Crystal record: Zr2AuCu (P4/mmm)

This crystal was derived from Zr2AuZn (P4/mmm) by replacing Zn by Cu.

Method
Our DFT code relaxed the cell in PBEsol, with our DFT code's soft PAW datasets, plane waves to 420 eV, Gaussian smearing of 0.1 eV. A copy was also relaxed with the machine-learned potential PET-OMat-S.

Computing times, on virtual CPUs of a shared AMD EPYC server
Method | k-points | One run
PBEsol (our DFT code) | 12×12×5 | 24 s on 1 CPU
r2SCAN (our DFT code) | 12×12×5 | 32 s on 1 CPU
HSE06 (our DFT code) | 10×10×4 | 61 s on 2 CPUs
HISS (our DFT code) | 10×10×4 | 63 s on 2 CPUs
RPA@r2SCAN (VASP) | n/a | not given
PET-OMat-S | n/a | under 1 s on 1 CPU
One run is the wall time to compute the 4-atom cell from scratch, at fixed geometry with those k-points, plus any analysis of its bands, orbitals and charges, which differs between methods. The RPA's time for a cell covers about twenty starts of its program, on the primitive cell and several k-meshes, which count as one run.

The cell's proportions changed by 28% as it relaxed. A machine-learned potential finds that this structure, once disturbed, distorts and gains at least 13 meV per atom. The plasma energy is the unscreened one, from the bands' slopes on the Fermi surface, which was sampled on a fine grid of its own, and not on the k-mesh. It is not the plasmon's energy, which is shifted by transitions between bands. Among metals that have been measured, Drude fits to optical data mostly come within 10% of such values for simple and noble metals. They are up to about 40% lower for transition metals and their compounds, and lower still for strongly correlated ones. The mean over directions is a root mean square. Spin-orbit coupling can matter with Au: in tests on metals with 5d elements, it lowered the plasma energy by 5% typically and 17% at most. The product ρλ of resistivity and mean free path follows from the Fermi surface alone, which was sampled on a fine grid of its own, and not on the k-mesh. It assumes one mean free path λ for all electrons, and gives neither ρ nor λ by itself. The smaller it is, the less resistivity a thin film's or wire's surfaces add. As a guide to real films it is rough: among metals that have been measured, fits to resistivity against thickness match it for some, and are larger for most, at times tenfold. The mean over directions is a harmonic one. Spin-orbit coupling can matter with Au: in tests on W and Pt, it raised ρλ by 10 to 25%.

Structure
Tetragonal, P4/mmm (No. 123), with a = 3.335 Å, c = 6.503 Å
Cu 1d (1/2, 1/2, 1/2)
Zr 2g (0, 0, 0.264)
Au 1c (1/2, 1/2, 0)

Stability
At 0 K, PBEsol finds no imaginary vibration at the zone centre, though PET-OMat-S finds it unstable, with imaginary vibration in a supercell of 16 atoms (down to 45i cm⁻¹). The RPA's numerical error is about 5 meV per atom in a crystal with a clear gap and 15 in one without, or at times three times that, so it doesn't resolve smaller differences. In RPA@r2SCAN (VASP), at the PBEsol geometry and so with some strain energy, this crystal's formation energy from the elements is −0.287 eV/atom.

Properties
Property | PBEsol | PET-OMat-S
Formation energy (eV/atom) | −0.315 | −0.313
Volume per atom (Å³) | 18.08 | 18.79
Drude plasma energy (mean over directions), in eV | 4.22 | n/a
Resistivity times mean free path, ρλ (mean over directions), in 10⁻¹⁶ Ω m² | 10.32 | n/a

It has no band gap in PBEsol, and the states at the Fermi level are mainly Zr d. It has none in HSE06 or HISS either.